Crystal record: Ca2Zn4S5Se (P3m1)

This crystal was derived from Mg2Zn4S5Se (P3m1; itself made from ZnS by substitution) by replacing Mg by Ca.

We optimised the atoms and lattice with plane-wave r2SCAN in our DFT code, keeping the symmetry. We then ran G0W0@r2SCAN (VASP) on the result. For comparison we relaxed it with PBEsol (our DFT code).

Computing times, on virtual CPUs of a shared AMD EPYC server
Method | k-points | One run
r2SCAN (our DFT code) | 8×8×1 | 73 s on 1 CPU
PBEsol (our DFT code) | 8×8×1 | 34 s on 1 CPU
r2SCAN (our DFT code, second run) | 8×8×1 | 40 s on 1 CPU
TASK (GPAW) | 8×8×1 | not given
HISS (our DFT code) | 4×4×1 | 97 s on 1 CPU
HSE06 (our DFT code) | 4×4×1 | 92 s on 1 CPU
G0W0@r2SCAN (VASP) | 4×4×1 | not given
evGW0@r2SCAN (VASP) | 4×4×1 | not given
One run is the wall time to compute the 12-atom cell from scratch, at fixed geometry with those k-points, plus any analysis of its bands, orbitals and charges, which differs between methods.

The G0W0@r2SCAN gap is rough, as its basis and k-mesh aren't fully converged. The formation energy's elemental references include the S8 molecule.

The crystal is trigonal, P3m1 (No. 156), with a = 4.002 Å, c = 20.321 Å. Its sites are Ca 1a (0, 0, 0.3424), 1b (1/3, 2/3, 0.9974); S 1c (2/3, 1/3, 0.9377), 1a (0, 0, 0.4777), 1c (2/3, 1/3, 0.2828), 1b (1/3, 2/3, 0.6286), 1b (1/3, 2/3, 0.1326); Zn 1c (2/3, 1/3, 0.8234), 1a (0, 0, 0.6622), 1c (2/3, 1/3, 0.1686), 1b (1/3, 2/3, 0.5140); Se 1a (0, 0, 0.7827).

At 0 K, r2SCAN finds a vibration that is very soft or unstable.

Property | Method and value
Band gap (eV) | r2SCAN gives 1.89, G0W0@r2SCAN gives 2.77, PBEsol gives 1.35
Formation energy (eV/atom) | r2SCAN gives −1.269, PBEsol gives −1.077
Volume per atom (Å³) | r2SCAN gives 23.49, PBEsol gives 22.95
Harmonic-mean electron mass (m_e) | r2SCAN gives 0.215, PBEsol gives 0.184

In r2SCAN the gap is direct; the valence edge is mainly Se p; the conduction edge is mainly Zn s and S s. The self-consistent evGW0@r2SCAN in the program VASP gives a band gap of 2.93 eV.